Computed properties of InZnF3 (Pm-3m)

The starting structure is a calculated one from the Alexandria database (agm002147951).

How was it computed?
HSE06: hybrid DFT (VASP), gave the structure
G0W0@r2SCAN: many-body GW (VASP), at the HSE06 geometry
r2SCAN: meta-GGA DFT (VASP), relaxed for itself

Computing times, on virtual CPUs of a shared Intel Xeon server
Method | k-points | One run
HSE06 (VASP) | 5×5×5 | 4.3 min on 6 CPUs
r2SCAN (VASP) | 6×6×6 | 81 s on 1 CPU
mBJ (VASP) | 6×6×6 | 52 s on 1 CPU
DD-r2SCANH (VASP) | 4×4×4 | 1.9 min on 4 CPUs
G0W0@r2SCAN (VASP) | 4×4×4 | 7.6 min on 16 CPUs
evGW@r2SCAN (VASP) | 2×2×2 | 4.5 min on 1 CPU
G0W0+BSE (VASP) | 7×7×7 | 7.8 min on 16 CPUs
One run is the wall time to compute the 5-atom cell from scratch, at fixed geometry with those k-points, plus any analysis of its bands, orbitals and charges, which differs between methods. One run of DD-r2SCANH (VASP) leaves out the run for its permittivity. Semilocal runs correct the energies, forces and stresses of HSE06 (VASP) for a coarse k-mesh, and a single run's time leaves them out. The time of a method with +BSE in its name includes its semilocal bands and screening, but not the run whose gap it borrows.

The G0W0@r2SCAN gap is rough, as its basis and k-mesh aren't fully converged.

Where are the atoms?
The crystal is cubic (Pm-3m). Its primitive cell in POSCAR format:
InZnF3
1.0
4.1573 0 0
0 4.1573 0
0 0 4.1573
F Zn In
3 1 1
Direct
0.5 0 0
0 0.5 0
0 0 0.5
0 0 0
0.5 0.5 0.5

Zn has 6 F at 2.08 Å.

What does the calculation predict?
Property | Method and value
Band gap (eV) | HSE06 gives 3.64, G0W0@r2SCAN gives 4.93, r2SCAN gives 2.98
Formation energy (eV/atom) | HSE06 gives −2.122, r2SCAN gives −2.248
Volume per atom (Å³) | HSE06 gives 14.37, r2SCAN gives 13.97
Harmonic-mean electron mass (m_e) | r2SCAN gives 0.471
Harmonic-mean hole mass (m_e) | r2SCAN gives 1.49

In HSE06 the gap is indirect. evGW@r2SCAN tends to overestimate gaps. The self-consistent evGW@r2SCAN in the program VASP gives a band gap of 5.46 eV. TASK in the program GPAW has no result, as it didn't converge within the allowed steps. Excitons were added by the Bethe-Salpeter equation (G0W0+BSE, in VASP), on r2SCAN bands moved rigidly to the gap of G0W0@r2SCAN. The equation's k-mesh and limited bands can put its refractive index 5% off, or 10% near the absorption edge. Too narrow a borrowed gap puts the excitons too low by as much, and an index too high. In G0W0+BSE, the mean refractive index at 589 nm is 1.97.

What is known of its stability?
At 0 K, PBEsol in the program Quantum ESPRESSO finds no imaginary vibration at the zone centre.